Relaxed structures: GeSc2Te4

A uniaxial stress strained a sheet of GeSc2Te4 along a shortest lattice vector. Positive strain is tensile. The atoms and the rest of the lattice relaxed, so that the only stress is the imposed one.

A sheet of GeSc2Te4, +0.8% uniaxial strain along a shortest lattice vector, relaxed in PBEsol (GPAW):
7
Lattice="4.1309 0 0 -2.0655 3.5426 0 0 0 23.407" pbc="T T F"
Te 0 0.017 6.578
Sc 2.065 1.189 8.086
Te 0 2.369 9.979
Ge 0 0 11.703
Te 2.065 1.174 13.428
Sc 0 2.353 15.321
Te 2.065 3.525 16.829

A sheet of GeSc2Te4, +1.6% uniaxial strain along a shortest lattice vector, relaxed in PBEsol (GPAW):
7
Lattice="4.1637 0 0 -2.0819 3.5365 0 0 0 23.407" pbc="T T F"
Te 0 0.034 6.594
Sc 2.082 1.195 8.095
Te 0 2.371 9.983
Ge 0 0 11.703
Te 2.082 1.166 13.424
Sc 0 2.342 15.312
Te 2.082 3.503 16.813

A sheet of GeSc2Te4, +2.4% uniaxial strain along a shortest lattice vector, relaxed in PBEsol (GPAW):
7
Lattice="4.1965 0 0 -2.0983 3.5303 0 0 0 23.407" pbc="T T F"
Te 0 0.05 6.61
Sc 2.098 1.2 8.102
Te 0 2.373 9.987
Ge 0 0 11.703
Te 2.098 1.157 13.42
Sc 0 2.33 15.305
Te 2.098 3.48 16.797

A sheet of GeSc2Te4, +2.4% uniaxial strain along a shortest lattice vector, other dimensions held, relaxed in PBEsol (GPAW):
7
Lattice="4.1965 0 0 -2.0983 3.5491 0 0 0 23.407" pbc="T T F"
Te 0 0.04 6.623
Sc 2.098 1.202 8.109
Te 0 2.382 9.991
Ge 0 0 11.703
Te 2.098 1.167 13.416
Sc 0 2.348 15.298
Te 2.098 3.509 16.784
